Crystal record: SrC6 (R-3m)

SrC6 was modelled from CaC6 (R-3m) by replacing Ca by Sr.

How was it computed?
The geometry is from r2SCAN (500 eV cutoff) under symmetry constraints. Values from the hybrid HSE06 follow a separate relaxation.

Computing times, on virtual CPUs of a shared AMD EPYC server
Method | k-points | One run
r2SCAN | 10×10×10 | 33 s on 1 CPU
r2SCAN+SOC | 10×10×10 | 66 s on 1 CPU
HSE06 | 8×8×8 | 52 s on 4 CPUs
HSEsol | 8×8×8 | 31 s on 4 CPUs
One run is the wall time to compute the 7-atom cell from scratch, at fixed geometry with those k-points, plus any analysis of its bands, orbitals and charges, which differs between methods.

The formation energy's elemental references include diamond-cubic C. The resistivity is only the part that phonons cause in a perfect, ordered crystal, by the Boltzmann equation with harmonic phonons and no thermal expansion. In tests, half of 74 compounds measured 1.1 to 2 times r2SCAN's value, or 1.2 to 2.1 times PBEsol's, in part from their defects. A quarter measured more, carbides often several times as much, and a few about a third less than was computed. The mean over directions is the inverse of the mean conductivity, and is near a polycrystal's value. HSE06 tends to make a metal's bands too wide and its moments too large, so a GGA is often nearer to measurement.

Where are the atoms?
The crystal is trigonal (R-3m). Its primitive cell in POSCAR format:
SrC6
1.0
2.1588 1.2464 4.9515
-2.1588 1.2464 4.9515
0 -2.4928 4.9515
C Sr
6 1
Direct
0.8334 0.1666 0.5
0.1666 0.8334 0.5
0.5 0.8334 0.1666
0.5 0.1666 0.8334
0.1666 0.5 0.8334
0.8334 0.5 0.1666
0 0 0

What is known of its stability?
At 0 K, r2SCAN finds no imaginary vibration in a supercell of 448 atoms.

What does the calculation predict?
Property | Method and value
Formation energy (eV/atom) | r2SCAN gives −0.178, HSE06 gives −0.096
Volume per atom (Å³) | r2SCAN gives 11.42, HSE06 gives 11.29
Resistivity from phonons at 300 K (mean over directions), in μΩ cm | r2SCAN gives 14.4
Bulk modulus (GPa) | HSE06 gives 146

It has no band gap in r2SCAN, and the states at the Fermi level are mainly C p and Sr s. It has none in HSE06 or HSEsol either.

What has been measured?
A sample of this composition has been made, with a cell that fits P63/mmc (Zinni et al., 2024).